Hg5Al3 (C2)

Hg5Al3 was built from Mg5Al3 (C2; itself made from Mg by substitution) by replacing Mg by Hg.

Method
Structure relaxed by LDA in the program GPAW.

Computing times, on virtual CPUs of a shared server
Method | k-points | One run
LDA (GPAW) | 8×8×7 | 3.5 min on 8 CPUs
r2SCAN (VASP) | 8×8×7 | not given
One run is the wall time to compute the 8-atom cell from scratch, at fixed geometry with those k-points, plus any analysis of its bands, orbitals and charges, which differs between methods.

The cell's proportions changed by 61% as it relaxed. A machine-learned potential finds that this structure, once disturbed, distorts and gains at least 58 meV per atom. The density of states is a broadened average over interpolated bands, and can be 20% or more from the value at the Fermi level itself.

Properties
Method | Formation energy (eV/atom) | Volume per atom (Å³) | Density of states at E_F (states/eV per atom)
LDA | 0.073 | 20.82 | 0.33

It has no band gap in LDA. With 11×11×9 k-points in place of 8×8×7, LDA gives a density of states at E_F of 0.37 states/eV per atom. The machine-learned potential PET-OMat-S has no result, as it relaxes the crystal to another structure.

Stability
In LDA it is unstable against its elements.

Structure
data_Hg5Al3
_symmetry_space_group_name_H-M 'C2'
_symmetry_Int_Tables_number 5
_cell_length_a 5.063
_cell_length_b 9.817
_cell_length_c 6.706
_cell_angle_alpha 90
_cell_angle_beta 91.85
_cell_angle_gamma 90
loop_
_atom_site_label
_atom_site_fract_x
_atom_site_fract_y
_atom_site_fract_z
Hg1 0.2523 0.0155 0.3967
Hg2 0.1541 0.2155 0.7939
Hg3 0 0.5198 0
Al1 0 0.9254 0
Al2 0.335 0.2964 0.3306